Computed properties of AgBiO2 (P4mm)

The starting structure is that of SnO (P4/nmm), with Sn replaced by equal parts of Ag and Bi in one ordered arrangement.

Method
Structure relaxed by PBE+D3(BJ) in a DFT program. Also run on that structure: the hybrid HSEsol and r2SCAN.

Computing times, on virtual CPUs of a shared Intel Xeon (Granite Rapids) server
Method | k-points | One run
PBE+D3(BJ) | 8×8×9 | 44 s on 1 CPU
r2SCAN | 8×8×9 | 21 s on 1 CPU
HSEsol | 5×5×5 | 77 s on 1 CPU
One run is the wall time to compute the 4-atom cell from scratch, at fixed geometry with those k-points, plus any analysis of its bands, orbitals and charges, which differs between methods.

A machine-learned potential finds that this structure, once disturbed, distorts and gains at least 97 meV per atom. Spin-orbit coupling is left out of the properties listed below, though the crystal holds Bi. In r2SCAN, the conduction edge lies off the points of symmetry and was only roughly located, which at times puts the electron mass 10% or more off.

Properties
Property | Method and value
Band gap (eV) | PBE+D3(BJ) gives 0.13, HSEsol gives 0.98, r2SCAN gives 0.34
Formation energy (eV/atom) | PBE+D3(BJ) gives −0.599
Volume per atom (Å³) | PBE+D3(BJ) gives 15.19
Harmonic-mean electron mass (m_e) | r2SCAN gives 0.463
Harmonic-mean hole mass (m_e) | r2SCAN gives 0.55

Stability
At 0 K, PBE+D3(BJ) finds it unstable against strain.

Structure
data_AgBiO2
_symmetry_space_group_name_H-M 'P4mm'
_symmetry_Int_Tables_number 99
_cell_length_a 4.067
_cell_length_b 4.067
_cell_length_c 3.674
_cell_angle_alpha 90
_cell_angle_beta 90
_cell_angle_gamma 90
loop_
_atom_site_label
_atom_site_fract_x
_atom_site_fract_y
_atom_site_fract_z
O1 0 0.5 0.9888
Ag1 0 0 0.3066
Bi1 0.5 0.5 0.7159

Ag has 4 O at 2.34 Å; Bi has 4 O at 2.27 Å.